Computed properties of Al2In2GaAs2Sb3 (Pm)

Al2In2GaAs2Sb3 was modelled from In4GaAs2Sb3 (R3m; itself made from InSb by substitution) by replacing 50% of the In by Al in an ordered pattern.

The geometry is from r2SCAN (VASP, 450 eV cutoff) under symmetry constraints. Single-point runs followed with the hybrid HSE06 (VASP). Values from PBEsol (VASP) follow a separate relaxation.

Computing times, on virtual CPUs of a shared server
Method | k-points | One run
r2SCAN (VASP) | 5×3×1 | not given
r2SCAN (GPAW) | 5×3×1 | 15 min on 8 CPUs
PBEsol (VASP) | 5×3×1 | not given
revTPSS (VASP) | 5×3×1 | not given
HSE06 (VASP) | 3×2×1 | not given
One run is the wall time to compute the 20-atom cell from scratch, at fixed geometry with those k-points, plus any analysis of its bands, orbitals and charges, which differs between methods.

The crystal is monoclinic (Pm). Its primitive cell in fractional coordinates:
a, b, c = 4.342, 7.501, 17.85 Å; α, β, γ = 81.96°, 90°, 90°
Ga 0 0.6006 0.1951
Ga 0.5 0.1035 0.1953
As 0.5 0.2349 0.7551
As 0 0.7603 0.76
As 0 0.3638 0.9516
As 0.5 0.8397 0.9398
Al 0.5 0.507 0.9896
Al 0.5 0.6967 0.3996
Al 0.5 0.2943 0.6154
Al 0.5 0.8986 0.8001
In 0 0.0011 0.9887
In 0 0.2016 0.4036
In 0 0.795 0.6112
In 0 0.4009 0.8021
Sb 0.5 0.4543 0.1427
Sb 0 0.9504 0.1474
Sb 0 0.5622 0.3446
Sb 0.5 0.0409 0.3452
Sb 0.5 0.6342 0.5514
Sb 0 0.1599 0.5614

Ga has 4 Sb at 2.64 to 2.67 Å.

Property | r2SCAN | HSE06 | PBEsol
Band gap (eV) | 0.21 | 0.58 | 0.00
Formation energy (eV/atom) | −0.308 | n/a | −0.150
Volume per atom (Å³) | 28.78 | n/a | 28.62

The r2SCAN gap is so narrow that the bands may be crossed or inverted.

At 0 K, the machine-learned potential PET-MAD-S 1.6 finds no imaginary vibration in a supercell of 40 atoms. Its r2SCAN energy of mixing from In4GaAs2Sb3 and Al4GaAs2Sb3 in the Cm structure is +6 meV/atom.